Computed properties of Na3BiAs6Se12 (P-3)

This crystal was built from K3BiAs6Se12 (P-3) by replacing K by Na.

The geometry is from HSE06 (VASP, 450 eV cutoff) under symmetry constraints. Single-point runs followed with r2SCAN+rVV10 (VASP). Values from r2SCAN (VASP) and the machine-learned potential PET-OMat-S follow a separate relaxation.

Computing times, on virtual CPUs of a shared Intel Xeon server
Method | k-points | One run
HSE06 (VASP) | 2×2×2 | 6.6 min on 12 CPUs
r2SCAN (VASP) | 3×3×3 | 4.8 min on 4 CPUs
r2SCAN+rVV10 (VASP) | 3×3×3 | 11 min on 2 CPUs
MS1 (VASP) | 3×3×3 | 9.1 min on 2 CPUs
r2SCANh (VASP) | 2×2×2 | 4.4 min on 16 CPUs
PET-OMat-S | n/a | under 1 s on 1 CPU
One run is the wall time to compute the 22-atom cell from scratch, at fixed geometry with those k-points, plus any analysis of its bands, orbitals and charges, which differs between methods. Semilocal runs correct the energies, forces and stresses of HSE06 (VASP) for a coarse k-mesh, and a single run's time leaves them out.

Spin-orbit coupling is left out of the properties listed below, though the crystal holds Bi. The HSE06 k-mesh is coarse, which can put its gap about 0.05 eV off.

data_Na3BiAs6Se12
_symmetry_space_group_name_H-M 'P-3'
_symmetry_Int_Tables_number 147
_cell_length_a 9.797
_cell_length_b 9.797
_cell_length_c 7.579
_cell_angle_alpha 90
_cell_angle_beta 90
_cell_angle_gamma 120
loop_
_atom_site_label
_atom_site_fract_x
_atom_site_fract_y
_atom_site_fract_z
Na1 0 0 0
Na2 0.3333 0.6667 0.1052
As1 0.4505 0.2923 0.3651
Se1 0.2107 0.2634 0.2656
Se2 0.4737 0.0958 0.1927
Bi1 0 0 0.5

Bi has 6 Se at 2.96 Å; As has 3 Se at 2.35 to 2.44 Å.

At 0 K, PET-OMat-S finds almost no stiffness against one strain.

Property | HSE06 | r2SCAN | PET-OMat-S | r2SCAN+rVV10
Band gap (eV) | 1.93 | 1.45 | n/a | 1.54
Formation energy (eV/atom) | −0.412 | −0.433 | −0.358 | n/a
Volume per atom (Å³) | 28.63 | 28.00 | 28.87 | n/a
Harmonic-mean electron mass (m_e) | 0.296 | 0.304 | n/a | 0.309
Harmonic-mean hole mass (m_e) | 0.85 | 0.65 | n/a | 0.85

In HSE06 the gap is direct; the valence edge is mainly Se p. PBEsol in the program VASP disagrees on the volume per atom, giving 25.73 Å³.